Relaxed structures: PtNi2Cu3

Films of PtNi2Cu3 with (11-20) faces were cut to different thicknesses. Each has the bulk's composition, and bare surfaces. The in-plane lattice was held at the bulk's, and all atoms relaxed.

PtNi2Cu3 (P-6m2), relaxed in PBEsol:
{"group": "P-6m2", "cell": {"a": 2.575, "c": 12.409}, "sites": [["Cu", "1a", 0, 0, 0], ["Cu", "2g", 0, 0, 0.3199], ["Ni", "2i", "2/3", "1/3", 0.1603], ["Pt", "1f", "2/3", "1/3", 0.5]]}

The (11-20) surface of PtNi2Cu3 (P-6m2), 3.9 Å film, spin-polarized, relaxed in r2SCAN:
18
Lattice="12.4548 0 0 0 4.4778 0 0 0 15.5761" pbc="T T F"
Pt 6.227 3.656 6.466
Cu 0 2.269 6.598
Cu 4.037 2.295 6.584
Cu 8.417 2.295 6.584
Ni 2.012 3.683 6.68
Ni 10.443 3.683 6.68
Cu 0 0.079 7.788
Cu 4.051 0.061 7.788
Cu 8.404 0.061 7.788
Pt 6.227 1.413 7.788
Ni 2.036 1.464 7.788
Ni 10.419 1.464 7.788
Ni 2.012 3.683 8.896
Ni 10.443 3.683 8.896
Cu 0 2.269 8.978
Cu 4.037 2.295 8.992
Cu 8.417 2.295 8.992
Pt 6.227 3.656 9.11

The (11-20) surface of PtNi2Cu3 (P-6m2), 3.9 Å film, spin-polarized, relaxed in PBEsol:
18
Lattice="12.4088 0 0 0 4.4602 0 0 0 15.5761" pbc="T T F"
Pt 6.204 3.636 6.453
Cu 0 2.281 6.609
Cu 4.027 2.287 6.59
Cu 8.382 2.287 6.59
Ni 2.012 3.668 6.684
Ni 10.397 3.668 6.684
Cu 0 0.081 7.788
Cu 4.043 0.056 7.788
Cu 8.365 0.056 7.788
Ni 2.027 1.447 7.788
Pt 6.204 1.404 7.788
Ni 10.382 1.447 7.788
Ni 2.012 3.668 8.892
Ni 10.397 3.668 8.892
Cu 0 2.281 8.967
Cu 4.027 2.287 8.986
Cu 8.382 2.287 8.986
Pt 6.204 3.636 9.123

The (11-20) surface of PtNi2Cu3 (P-6m2), 5.2 Å film, spin-polarized, relaxed in r2SCAN:
24
Lattice="12.4548 0 0 0 4.4778 0 0 0 16.8641" pbc="T T F"
Pt 6.227 3.694 6.353
Cu 4.065 2.31 6.644
Cu 8.39 2.31 6.644
Cu 0 2.3 6.711
Ni 2.029 3.638 6.788
Ni 10.425 3.638 6.788
Cu 4.081 0.044 7.699
Cu 8.374 0.044 7.699
Cu 0 0.079 7.729
Pt 6.227 1.464 7.727
Ni 2.057 1.434 7.781
Ni 10.398 1.434 7.781
Cu 0 2.317 9.135
Ni 2.057 3.673 9.083
Pt 6.227 3.703 9.138
Ni 10.398 3.673 9.083
Cu 4.081 2.283 9.165
Cu 8.374 2.283 9.165
Ni 2.029 1.399 10.077
Ni 10.425 1.399 10.077
Cu 0 0.061 10.153
Cu 4.065 0.071 10.22
Cu 8.39 0.071 10.22
Pt 6.227 1.455 10.511

The (11-20) surface of PtNi2Cu3 (P-6m2), 5.2 Å film, spin-polarized, relaxed in PBEsol:
24
Lattice="12.4088 0 0 0 4.4602 0 0 0 16.8641" pbc="T T F"
Pt 6.204 3.686 6.379
Cu 4.052 2.302 6.64
Cu 8.357 2.302 6.64
Cu 0 2.279 6.684
Ni 2.015 3.619 6.809
Ni 10.394 3.619 6.809
Cu 4.058 0.046 7.713
Cu 8.35 0.046 7.713
Pt 6.204 1.461 7.735
Cu 0 0.073 7.757
Ni 2.046 1.434 7.752
Ni 10.363 1.434 7.752
Cu 0 2.303 9.107
Ni 2.046 3.664 9.112
Pt 6.204 3.692 9.129
Ni 10.363 3.664 9.112
Cu 4.058 2.276 9.151
Cu 8.35 2.276 9.151
Ni 2.015 1.389 10.055
Ni 10.394 1.389 10.055
Cu 0 0.049 10.18
Cu 4.052 0.072 10.224
Cu 8.357 0.072 10.224
Pt 6.204 1.456 10.485

The (11-20) surface of PtNi2Cu3 (P-6m2), 6.4 Å film, spin-polarized, relaxed in r2SCAN:
30
Lattice="12.4548 0 0 0 4.4778 0 0 0 18.1521" pbc="T T F"
Pt 6.227 3.682 6.351
Cu 4.037 2.305 6.606
Cu 8.418 2.305 6.606
Cu 0 2.268 6.672
Ni 2.008 3.62 6.792
Ni 10.447 3.62 6.792
Pt 6.227 1.453 7.649
Cu 4.067 0.043 7.726
Cu 8.388 0.043 7.726
Cu 0 0.072 7.801
Ni 2.04 1.452 7.823
Ni 10.414 1.452 7.823
Cu 4.043 2.233 9.076
Cu 8.412 2.233 9.076
Cu 0 2.307 9.076
Pt 6.227 3.706 9.076
Ni 2.063 3.79 9.076
Ni 10.392 3.79 9.076
Ni 2.04 1.452 10.329
Ni 10.414 1.452 10.329
Cu 4.067 0.043 10.427
Cu 8.388 0.043 10.427
Cu 0 0.072 10.351
Pt 6.227 1.453 10.503
Ni 2.008 3.62 11.361
Ni 10.447 3.62 11.361
Cu 0 2.268 11.48
Cu 4.037 2.305 11.546
Cu 8.418 2.305 11.546
Pt 6.227 3.682 11.801

The (11-20) surface of PtNi2Cu3 (P-6m2), 6.4 Å film, spin-polarized, relaxed in PBEsol:
30
Lattice="12.4088 0 0 0 4.4602 0 0 0 18.1521" pbc="T T F"
Pt 6.204 3.666 6.416
Cu 4.01 2.301 6.627
Cu 8.399 2.301 6.627
Cu 0 2.26 6.679
Ni 1.989 3.634 6.797
Ni 10.42 3.634 6.797
Cu 4.036 0.045 7.744
Cu 8.373 0.045 7.744
Pt 6.204 1.441 7.664
Cu 0 0.068 7.816
Ni 2.024 1.448 7.829
Ni 10.385 1.448 7.829
Cu 4.027 2.217 9.076
Cu 8.382 2.217 9.076
Cu 0 2.287 9.076
Ni 2.049 3.73 9.076
Pt 6.204 3.684 9.076
Ni 10.36 3.73 9.076
Cu 0 0.068 10.336
Ni 2.024 1.448 10.323
Ni 10.385 1.448 10.323
Cu 4.036 0.045 10.409
Cu 8.373 0.045 10.409
Pt 6.204 1.441 10.488
Ni 1.989 3.634 11.355
Ni 10.42 3.634 11.355
Cu 0 2.26 11.473
Cu 4.01 2.301 11.525
Cu 8.399 2.301 11.525
Pt 6.204 3.666 11.736

The (11-20) surface of PtNi2Cu3 (P-6m2), 7.7 Å film, spin-polarized, relaxed in r2SCAN:
36
Lattice="12.4548 0 0 0 4.4778 0 0 0 19.4402" pbc="T T F"
Pt 6.227 3.688 6.303
Cu 4.028 2.314 6.622
Cu 8.427 2.314 6.622
Cu 0 2.269 6.714
Ni 1.999 3.632 6.833
Ni 10.455 3.632 6.833
Pt 6.227 1.458 7.638
Cu 4.049 0.053 7.725
Cu 8.405 0.053 7.725
Cu 0 0.066 7.829
Ni 2.036 1.442 7.852
Ni 10.419 1.442 7.852
Pt 6.227 3.715 8.986
Cu 4.047 2.241 9.108
Cu 8.408 2.241 9.108
Cu 0 2.286 9.125
Ni 2.044 3.728 9.129
Ni 10.411 3.728 9.129
Cu 0 0.047 10.315
Cu 4.047 0.002 10.332
Cu 8.408 0.002 10.332
Ni 2.044 1.489 10.311
Ni 10.411 1.489 10.311
Pt 6.227 1.476 10.455
Cu 0 2.305 11.611
Ni 2.036 3.681 11.588
Ni 10.419 3.681 11.588
Cu 4.049 2.292 11.715
Cu 8.405 2.292 11.715
Pt 6.227 3.697 11.802
Ni 1.999 1.393 12.607
Ni 10.455 1.393 12.607
Cu 0 0.03 12.726
Cu 4.028 0.075 12.818
Cu 8.427 0.075 12.818
Pt 6.227 1.45 13.137

The (11-20) surface of PtNi2Cu3 (P-6m2), 7.7 Å film, spin-polarized, relaxed in PBEsol:
36
Lattice="12.4088 0 0 0 4.4602 0 0 0 19.4402" pbc="T T F"
Pt 6.204 3.679 6.329
Cu 4.013 2.306 6.637
Cu 8.395 2.306 6.637
Cu 0 2.254 6.727
Ni 1.99 3.621 6.841
Ni 10.419 3.621 6.841
Cu 4.035 0.053 7.732
Cu 8.373 0.053 7.732
Pt 6.204 1.458 7.656
Cu 0 0.064 7.839
Ni 2.03 1.437 7.868
Ni 10.379 1.437 7.868
Pt 6.204 3.704 8.996
Cu 4.034 2.231 9.114
Cu 8.374 2.231 9.114
Cu 0 2.276 9.128
Ni 2.035 3.707 9.127
Ni 10.374 3.707 9.127
Cu 0 0.046 10.312
Cu 4.034 0 10.326
Cu 8.374 0 10.326
Ni 2.035 1.477 10.313
Ni 10.374 1.477 10.313
Pt 6.204 1.474 10.444
Cu 0 2.294 11.602
Ni 2.03 3.667 11.572
Ni 10.379 3.667 11.572
Cu 4.035 2.283 11.708
Cu 8.373 2.283 11.708
Pt 6.204 3.688 11.785
Ni 1.99 1.391 12.599
Ni 10.419 1.391 12.599
Cu 0 0.024 12.714
Cu 4.013 0.076 12.803
Cu 8.395 0.076 12.803
Pt 6.204 1.449 13.111
